Crystal record: GaBiIn2S6 (Cm)

This crystal was built from ScInS3 (Cmc21) by replacing Sc by Bi, then replacing 50% of the Bi by Ga in an ordered pattern.

Method
r2SCAN+D3(BJ): meta-GGA DFT (our DFT code), gave the structure
HSE06+D3(BJ): hybrid DFT (our DFT code), relaxed for itself
rVV10: plane-wave DFT (our DFT code), relaxed for itself

Computing times, on virtual CPUs of a shared AMD EPYC server
Method | k-points | One run
r2SCAN+D3(BJ) (our DFT code) | 6×4×6 | 96 s on 1 CPU
rVV10 (our DFT code) | 6×4×6 | 98 s on 1 CPU
r2SCAN+rVV10 (VASP) | 6×4×6 | not given
TASK (VASP) | 6×4×6 | not given
HISS+SOC (our DFT code) | 4×2×4 | 4.4 min on 4 CPUs
HSE06+D3(BJ) (our DFT code) | 4×3×4 | 79 s on 2 CPUs
One run is the wall time to compute the 10-atom cell from scratch, at fixed geometry with those k-points, plus any analysis of its bands, orbitals and charges, which differs between methods. Semilocal runs correct the energies, forces and stresses of HSE06+D3(BJ) (our DFT code) for a coarse k-mesh, and a single run's time leaves them out.

Spin-orbit coupling is left out of the properties listed below, though the crystal holds Bi. The formation energy's elemental references include the S8 molecule. HSE06+D3(BJ) (our DFT code): In tests on layered crystals, this functional made a layer's own lattice about 1% too small, and put the layers about 3% too close. The HSE06+D3(BJ) k-mesh is coarse, which can put its gap about 0.05 eV off.

Structure
The crystal is monoclinic, Cm (No. 8), with a = 19.050 Å, b = 3.909 Å, c = 6.420 Å, β = 91.2°. Its sites are S 2a (0.9336, 0, 0.749), 2a (0.0605, 0, 0.271), 2a (0.7326, 0, 0.272), 2a (0.2791, 0, 0.700), 2a (0.5910, 0, 0.814), 2a (0.3931, 0, 0.316); Ga 2a (0.8381, 0, 0.490); Bi 2a (0.1712, 0, 0.993); In 2a (0.6155, 0, 0.446), 2a (0.3854, 0, 0.938).

Stability
At 0 K, r2SCAN+D3(BJ) finds no imaginary vibration at the zone centre, though rVV10 finds a vibration that is very soft or unstable.

Properties
Band gap (eV): r2SCAN+D3(BJ) gives 1.68, HSE06+D3(BJ) gives 2.15, rVV10 gives 1.10
Formation energy (eV/atom): r2SCAN+D3(BJ) gives −0.677, HSE06+D3(BJ) gives −0.669, rVV10 gives −0.575
Volume per atom (Å³): r2SCAN+D3(BJ) gives 23.90, HSE06+D3(BJ) gives 22.94, rVV10 gives 24.82
Harmonic-mean electron mass (m_e): r2SCAN+D3(BJ) gives 0.592, HSE06+D3(BJ) gives 0.585, rVV10 gives 0.615

In r2SCAN+D3(BJ) the gap is indirect; the valence edge is mainly S p.